Computed properties of AgInSnSe4 (Imma)

This crystal was built from CuInSnS4 (Imma) by replacing S by Se, then replacing Cu by Ag.

HSE06: hybrid DFT (VASP), gave the structure
r2SCAN: meta-GGA DFT (VASP), relaxed for itself
PET-OMAD-S: machine-learned potential, relaxed for itself
mBEEF: meta-GGA DFT (VASP), at the HSE06 geometry

Computing times, on virtual CPUs of a shared Intel Xeon server
Method | k-points | One run
HSE06 (VASP) | 2×2×2 | 11 min on 16 CPUs
r2SCAN (VASP) | 6×6×6 | 8.1 min on 16 CPUs
mBEEF (VASP) | 6×6×6 | 9.8 min on 16 CPUs
PET-OMAD-S | n/a | under 1 s on 1 CPU
One run is the wall time to compute the 14-atom cell from scratch, at fixed geometry with those k-points, plus any analysis of its bands, orbitals and charges, which differs between methods. Semilocal runs correct the energies, forces and stresses of HSE06 (VASP) for a coarse k-mesh, and a single run's time leaves them out.

mBEEF is a meta-GGA that was fitted to molecules, solids and adsorption together. mBEEF typically makes a semiconductor's gap 0.5 eV too narrow. The HSE06 k-mesh is coarse, which can put its gap about 0.05 eV off.

The crystal is orthorhombic (Imma). Its primitive cell in POSCAR format:
AgInSnSe4
1.0
-4.0126 4.015 5.6698
4.0126 -4.015 5.6698
4.0126 4.015 -5.6698
Se Ag In Sn
8 2 2 2
Direct
0.2635 0.2453 0.0181
0.7365 0.7547 0.9819
0.7272 0.2453 0.4819
0.2728 0.7547 0.5181
0.2637 0.2454 0.4817
0.7363 0.7546 0.5183
0.2637 0.782 0.0183
0.7363 0.218 0.9817
0.8666 0.6166 0.25
0.1334 0.3834 0.75
0 0 0
0.5 0 0.5
0.5 0.5 0.5
0.5 0 0

Property | Method and value
Band gap (eV) | HSE06 gives 0.68, r2SCAN gives 0.24, mBEEF gives 0.32
Formation energy (eV/atom) | HSE06 gives −0.464, r2SCAN gives −0.478, PET-OMAD-S gives −0.351
Volume per atom (Å³) | HSE06 gives 26.10, r2SCAN gives 26.16, PET-OMAD-S gives 25.52
Bulk modulus (GPa) | PET-OMAD-S gives 58

In HSE06 the gap is indirect; the conduction edge is mainly Sn s, Se p and Se s.

At 0 K, PET-OMAD-S finds no imaginary vibration at the zone centre.